Relaxed structures: VMnCoNi

In VMnCoNi, every Ni atom was replaced by Cu, Pd or Pt. Each began in the structure of VMnCoNi, and the atoms and the lattice relaxed within its symmetry.

VMnCoNi (Pmmm), spin-polarized, relaxed in LDA (our DFT code):
{"group": "Pmmm", "cell": {"a": 3.397, "b": 3.465, "c": 3.544}, "sites": [["Co", "1d", 0.5, 0, 0.5], ["Mn", "1f", 0.5, 0.5, 0], ["Ni", "1g", 0, 0.5, 0.5], ["V", "1a", 0, 0, 0]]}

VMnCoCu (Pmmm), spin-polarized, relaxed in LDA (our DFT code) (doubtful):
{"group": "Pmmm", "cell": {"a": 3.324, "b": 3.544, "c": 3.657}, "sites": [["Co", "1d", 0.5, 0, 0.5], ["Cu", "1g", 0, 0.5, 0.5], ["Mn", "1f", 0.5, 0.5, 0], ["V", "1a", 0, 0, 0]]}

VMnCoCu (Pmmm), spin-polarized, relaxed in r2SCAN (our DFT code) (doubtful):
{"group": "Pmmm", "cell": {"a": 3.527, "b": 3.664, "c": 3.74}, "sites": [["Co", "1f", 0.5, 0.5, 0], ["Cu", "1g", 0, 0.5, 0.5], ["Mn", "1d", 0.5, 0, 0.5], ["V", "1a", 0, 0, 0]]}

VMnCoPd (Pmmm), spin-polarized, relaxed in LDA (our DFT code) (doubtful):
{"group": "Pmmm", "cell": {"a": 3.521, "b": 3.598, "c": 3.664}, "sites": [["Co", "1d", 0.5, 0, 0.5], ["Mn", "1f", 0.5, 0.5, 0], ["Pd", "1g", 0, 0.5, 0.5], ["V", "1a", 0, 0, 0]]}

VMnCoPd (Pmmm), spin-polarized, relaxed in r2SCAN (our DFT code) (doubtful):
{"group": "Pmmm", "cell": {"a": 3.639, "b": 3.778, "c": 3.904}, "sites": [["Co", "1f", 0.5, 0.5, 0], ["Mn", "1g", 0, 0.5, 0.5], ["Pd", "1d", 0.5, 0, 0.5], ["V", "1a", 0, 0, 0]]}

VMnCoPt (Pmmm), spin-polarized, relaxed in PBEsol (VASP) (doubtful):
{"group": "Pmmm", "cell": {"a": 3.595, "b": 3.651, "c": 3.693}, "sites": [["Co", "1d", 0.5, 0, 0.5], ["Mn", "1f", 0.5, 0.5, 0], ["Pt", "1g", 0, 0.5, 0.5], ["V", "1a", 0, 0, 0]]}

VMnCoPt (Pmmm), spin-polarized, relaxed in LDA (our DFT code):
{"group": "Pmmm", "cell": {"a": 3.554, "b": 3.602, "c": 3.667}, "sites": [["Co", "1d", 0.5, 0, 0.5], ["Mn", "1f", 0.5, 0.5, 0], ["Pt", "1g", 0, 0.5, 0.5], ["V", "1a", 0, 0, 0]]}

VMnCoPt (Pmmm), spin-polarized, relaxed in r2SCAN (our DFT code) (doubtful):
{"group": "Pmmm", "cell": {"a": 3.659, "b": 3.788, "c": 3.856}, "sites": [["Co", "1f", 0.5, 0.5, 0], ["Mn", "1g", 0, 0.5, 0.5], ["Pt", "1d", 0.5, 0, 0.5], ["V", "1a", 0, 0, 0]]}

VMnCoPd (Pmmm), held on the lattice of VMnCoNi, spin-polarized, relaxed in PBEsol (VASP) (doubtful):
{"group": "Pmmm", "cell": {"a": 3.449, "b": 3.535, "c": 3.555}, "sites": [["Co", "1d", 0.5, 0, 0.5], ["Mn", "1f", 0.5, 0.5, 0], ["Pd", "1g", 0, 0.5, 0.5], ["V", "1a", 0, 0, 0]]}

VMnCoPd (Pmmm), held on the lattice of VMnCoNi, spin-polarized, relaxed in LDA (our DFT code):
{"group": "Pmmm", "cell": {"a": 3.397, "b": 3.465, "c": 3.544}, "sites": [["Co", "1d", 0.5, 0, 0.5], ["Mn", "1f", 0.5, 0.5, 0], ["Pd", "1g", 0, 0.5, 0.5], ["V", "1a", 0, 0, 0]]}

VMnCoPd (Pmmm), held on the lattice of VMnCoNi, spin-polarized, relaxed in r2SCAN (our DFT code) (doubtful):
{"group": "Pmmm", "cell": {"a": 3.479, "b": 3.656, "c": 3.72}, "sites": [["Co", "1f", 0.5, 0.5, 0], ["Mn", "1g", 0, 0.5, 0.5], ["Pd", "1d", 0.5, 0, 0.5], ["V", "1a", 0, 0, 0]]}
